Monoclinic LaBi5Al2O12 from first principles

This crystal was modelled from La3AlO6 (Cmc21) by replacing 83.3% of the La by Y in an ordered pattern, then replacing Y by Bi.

Method
The geometry is from r2SCAN (VASP, 520 eV cutoff) under symmetry constraints. Single-point runs followed with the hybrid HSE06@PBE (GPAW). Values from PBEsol (VASP) follow a separate relaxation.

Computing times, on virtual CPUs of a shared server
Method | k-points | One run
r2SCAN (VASP) | 3×3×4 | not given
r2SCAN (GPAW) | 3×3×4 | 27 min on 8 CPUs
PBEsol (VASP) | 3×3×4 | not given
mBJ (VASP) | 3×3×4 | not given
HSE06@PBE (GPAW) | 2×2×2 | 3.7 min on 6 CPUs
One run is the wall time to compute the 20-atom cell from scratch, at fixed geometry with those k-points, plus any analysis of its bands, orbitals and charges, which differs between methods.

A machine-learned potential finds that this structure, once disturbed, distorts and gains at least 13 meV per atom. Spin-orbit coupling is left out of the properties listed below, though the crystal holds Bi.

Structure
Monoclinic, Cm (No. 8), with a = 11.699 Å, b = 9.147 Å, c = 5.634 Å, β = 90.9°
O 4b (0.4813, 0.159, 0.793), 4b (0.0071, 0.341, 0.285), 4b (0.2667, 0.155, 0.377), 4b (0.2489, 0.351, 0.821), 2a (0.9579, 0, 0.923), 2a (0.7719, 0, 0.289), 2a (0.2034, 0, 0.813), 2a (0.0715, 0, 0.338)
Al 2a (0.8085, 0, 0.988), 2a (0.2008, 0, 0.504)
Bi 4b (0.3868, 0.303, 0.534), 4b (0.0982, 0.184, 0.039), 2a (0.3969, 0, 0.058)
La 2a (0.6110, 0, 0.559)

Properties
Property | r2SCAN | HSE06@PBE | PBEsol
Band gap (eV) | 2.92 | 3.60 | 2.47
Formation energy (eV/atom) | −2.097 | n/a | −2.002
Volume per atom (Å³) | 15.07 | n/a | 14.74
Harmonic-mean electron mass (m_e) | 0.611 | n/a | 0.571

In r2SCAN the gap is indirect; the valence edge is mainly O p; the conduction edge is mainly Bi p. mBJ in the program VASP disagrees on the harmonic-mean electron mass, giving 0.858 m_e.

Stability
At 0 K, the machine-learned potential SevenNet-0 finds it unstable, with imaginary vibration at the zone centre (down to 101i cm⁻¹).